La4SnSe2S (I4/mmm)

This crystal was built from La4SnSe3 (I4/mmm) by replacing 33.3% of the Se by S in an ordered pattern.

Structure relaxed by r2SCAN in our DFT code. Relaxed separately: the hybrid HSE06 (our DFT code), PBEsol (our DFT code) and the machine-learned potential PET-OMat-S.

Computing times, on virtual CPUs of a shared AMD EPYC server
Method | k-points | One run
r2SCAN (our DFT code) | 9×9×9 | 2.1 min on 1 CPU
PBEsol (our DFT code) | 9×9×9 | 78 s on 1 CPU
r2SCAN+D3(BJ) (our DFT code) | 9×9×9 | 1.7 min on 2 CPUs
HSE06 (our DFT code) | 7×7×7 | 55 s on 12 CPUs
PET-OMat-S | n/a | under 1 s on 1 CPU
One run is the wall time to compute the 8-atom cell from scratch, at fixed geometry with those k-points, plus any analysis of its bands, orbitals and charges, which differs between methods.

The formation energy's elemental references include the S8 molecule. HSE06 tends to make a metal's bands too wide and its moments too large, so a GGA is often nearer to measurement. The density of states is a broadened average over interpolated bands, and can be 20% or more from the value at the Fermi level itself.

{"space_group": "I4/mmm (No. 139)", "abc_angstrom": [6.203, 6.203, 12.352], "angles": [90, 90, 90], "sites": [["S", "2b", 0, 0, 0.5], ["Se", "4d", 0, 0.5, 0.25], ["Sn", "2a", 0, 0, 0], ["La", "4c", 0, 0.5, 0], ["La", "4e", 0, 0, 0.2586]]}

Property | r2SCAN | HSE06 | PBEsol | PET-OMat-S
Formation energy (eV/atom) | −1.977 | −1.924 | −1.752 | −1.722
Volume per atom (Å³) | 29.71 | 29.32 | 28.32 | 29.57
Bulk modulus (GPa) | n/a | 67 | 70 | 62
Density of states within 0.4 eV of E_F (states/eV per atom) | 0.45 | 0.35 | 0.47 | n/a
Shear modulus (GPa) | n/a | 38 | 36 | 31
Debye temperature from elasticity (K) | n/a | 267 | 260 | 244

It has no band gap in r2SCAN. It has none in HSE06 either. OFR2 in the program VASP has no result, as it failed a test of convergence.

At 0 K, r2SCAN finds no imaginary vibration at the zone centre.